Relaxed structures: MoReS3Se

In MoReS3Se, every Mo atom was replaced by Nb, Sn or W. Each began in the structure of MoReS3Se, and the atoms and the lattice relaxed within its symmetry.

SnReS3Se (P3m1), relaxed in PBE+D3(BJ) (VASP):
{"group": "P3m1", "cell": {"a": 3.444, "c": 11.854}, "sites": [["Re", "1a", 0, 0, 0.2528], ["S", "1a", 0, 0, 0.6046], ["S", "1c", "2/3", "1/3", 0.1349], ["S", "1c", "2/3", "1/3", 0.3706], ["Se", "1a", 0, 0, 0.8955], ["Sn", "1c", "2/3", "1/3", 0.7417]]}
